Relaxed structures from a DFT study of Zn on Si's site in HfSiO4 (I41/amd)

They can include metastable forms and reference structures, such as a clean host or a free molecule. Learned potentials proposed many of the starting structures, and made any amorphous part.

A periodic cell (Hf16O64Si15Zn, net moment 2 μB), relaxed in DD-RSH-CAM:
96
Lattice="6.5812 -6.5812 5.9708 6.5812 6.5812 5.9708 -6.5812 -6.5812 5.9708" pbc="T T T"
O -1.212 -1.607 2.655
O 1.211 -1.598 2.655
Si 0 -1.613 3.712
Hf 3.427 1.645 3.784
O 3.285 -2.83 4.145
O 3.282 -0.413 4.161
O 0 -2.814 4.8
O 0 -0.377 4.77
Hf -0.001 -4.937 5.211
Si 3.28 -1.631 5.222
O -4.471 -4.937 5.63
O 4.463 -4.937 5.62
O -2.075 -4.935 5.666
O 2.072 -4.936 5.666
O 2.096 1.646 5.75
O 4.512 1.644 5.669
O 2.074 -1.631 6.289
O 4.479 -1.614 6.292
Hf 6.58 -1.673 6.642
Hf 6.58 4.961 6.641
Si -3.296 -4.936 6.729
Si 3.296 -4.936 6.728
Hf 0 -1.666 6.711
Si 3.316 1.645 6.772
O 6.566 -6.251 6.879
O 6.564 -3.62 6.88
O 0.001 -6.136 7.114
O 0.003 -3.737 7.114
O 6.583 0.445 7.152
O 6.583 2.843 7.152
O -3.306 -6.135 7.812
O 3.306 -6.134 7.811
O -3.31 -3.739 7.814
O 3.308 -3.738 7.81
O 3.331 0.437 7.831
O 3.334 2.853 7.831
Zn 6.62 -4.937 8.124
Hf -3.307 -8.223 8.203
Hf 3.307 -8.226 8.204
Si 0.007 -4.936 8.184
Hf 3.307 -1.646 8.203
Si 6.581 1.644 8.225
O -1.212 -8.154 8.587
O 1.211 -8.156 8.587
O -1.212 -1.719 8.587
O 1.211 -1.716 8.586
O 5.369 -1.682 8.628
O 7.791 -1.691 8.625
O -1.181 -4.936 9.271
O 1.192 -4.937 9.272
O 5.383 1.643 9.313
O 7.779 1.645 9.312
O 5.304 -4.942 9.487
O 7.878 -4.94 9.509
Si 0 -8.173 9.653
Hf 3.172 -4.936 9.749
Si 0 -1.7 9.652
Si 6.58 -1.68 9.683
Hf 3.294 1.645 9.735
Hf 9.867 1.646 9.733
O 3.292 -9.413 10.118
O 3.3 -6.998 10.13
O 3.298 -2.874 10.129
O 9.865 -2.877 10.132
O 3.293 -0.459 10.119
O 9.865 -0.461 10.116
O -0.001 -9.399 10.655
O 0 -6.982 10.749
O 0 -2.892 10.746
O 6.581 -2.919 10.737
O -0.001 -0.474 10.654
O 6.583 -0.481 10.773
Hf -0.005 -11.517 11.191
Si 3.299 -8.215 11.193
Hf 0.007 -4.936 11.249
Si 3.3 -1.658 11.193
Si 9.861 -1.659 11.193
Hf 6.58 -4.937 11.359
O 2.074 -4.936 11.637
O 4.484 -4.935 11.707
O 2.1 -8.197 12.263
O 4.506 -8.212 12.26
O 2.101 -1.675 12.264
O 4.507 -1.662 12.259
O 8.655 -1.663 12.26
O 11.06 -1.674 12.262
Si 3.268 -4.936 12.739
Hf 6.582 -1.624 12.683
O 6.578 -6.149 13.154
O 6.577 -3.722 13.154
O 3.255 -6.145 13.798
O 3.255 -3.728 13.798
Hf 3.273 -8.23 14.173
Si 6.581 -4.936 14.228
O 5.356 -4.936 15.258
O 7.807 -4.936 15.257

A periodic cell (Hf16O64Si15Zn, charge -1, net moment 1 μB), relaxed in DD-RSH-CAM:
96
Lattice="6.5812 -6.5812 5.9708 6.5812 6.5812 5.9708 -6.5812 -6.5812 5.9708" pbc="T T T"
O -1.217 -1.614 2.659
O 1.205 -1.608 2.662
Si -0.008 -1.625 3.72
Hf 3.279 1.646 3.809
O 3.28 -2.848 4.147
O 3.313 -0.442 4.159
O 0.003 -2.838 4.795
O -0.05 -0.426 4.808
Hf 0.005 -4.934 5.221
Si 3.283 -1.646 5.221
O -4.472 -4.937 5.628
O 4.461 -4.935 5.617
O -2.077 -4.938 5.663
O 2.072 -4.94 5.665
O 4.514 1.645 5.68
O 2.112 1.641 5.814
O 2.075 -1.633 6.287
O 4.478 -1.635 6.297
Hf 6.574 -1.681 6.648
Hf 6.576 4.977 6.645
Si -3.295 -4.936 6.73
Si 3.295 -4.937 6.727
Hf -0.008 -1.657 6.7
Si 3.35 1.644 6.799
O 6.563 -6.244 6.889
O 6.57 -3.627 6.886
O -0.011 -6.139 7.12
O -0.009 -3.736 7.119
O 6.579 0.443 7.149
O 6.577 2.848 7.149
O -3.324 -6.142 7.797
O 3.297 -6.14 7.806
O -3.321 -3.729 7.796
O 3.298 -3.736 7.806
O 3.362 0.432 7.852
O 3.359 2.856 7.85
Hf -3.308 -8.217 8.211
Hf 3.3 -8.226 8.206
Si -0.026 -4.937 8.197
Zn 6.823 -4.935 8.156
Hf 3.301 -1.653 8.205
Si 6.584 1.646 8.218
O -1.213 -8.174 8.584
O 1.211 -8.165 8.59
O -1.21 -1.7 8.583
O 1.21 -1.71 8.588
O 5.364 -1.677 8.629
O 7.789 -1.682 8.634
O -1.213 -4.937 9.276
O 1.183 -4.939 9.27
O 5.39 1.645 9.315
O 7.79 1.646 9.298
O 5.301 -4.945 9.404
O 7.9 -4.928 9.607
Si -0.004 -8.182 9.651
Hf 3.18 -4.934 9.748
Si -0.002 -1.694 9.651
Si 6.574 -1.666 9.689
Hf 3.295 1.646 9.741
Hf 9.876 1.647 9.716
O 3.285 -9.416 10.127
O 3.291 -7.006 10.127
O 3.293 -2.866 10.127
O 9.895 -2.848 10.129
O 3.286 -0.457 10.125
O 9.864 -0.443 10.117
O -0.005 -9.407 10.657
O -0.003 -6.991 10.745
O -0.004 -2.882 10.747
O -0.005 -0.467 10.654
O 6.527 -2.862 10.781
O 6.585 -0.454 10.766
Hf -0.012 -11.521 11.204
Si 3.291 -8.217 11.197
Hf -0.018 -4.936 11.222
Si 3.289 -1.657 11.197
Si 9.866 -1.645 11.192
Hf 6.658 -4.936 11.264
O 2.071 -4.938 11.63
O 4.487 -4.933 11.658
O 2.09 -8.193 12.264
O 4.494 -8.224 12.265
O 2.089 -1.678 12.265
O 8.656 -1.656 12.257
O 11.059 -1.656 12.27
O 4.491 -1.643 12.267
Si 3.286 -4.935 12.712
Hf 6.572 -1.64 12.675
O 6.591 -6.153 13.134
O 6.593 -3.723 13.133
O 3.272 -6.143 13.779
O 3.27 -3.728 13.781
Hf 3.275 -8.239 14.179
Si 6.592 -4.937 14.201
O 5.367 -4.936 15.242
O 7.811 -4.937 15.248
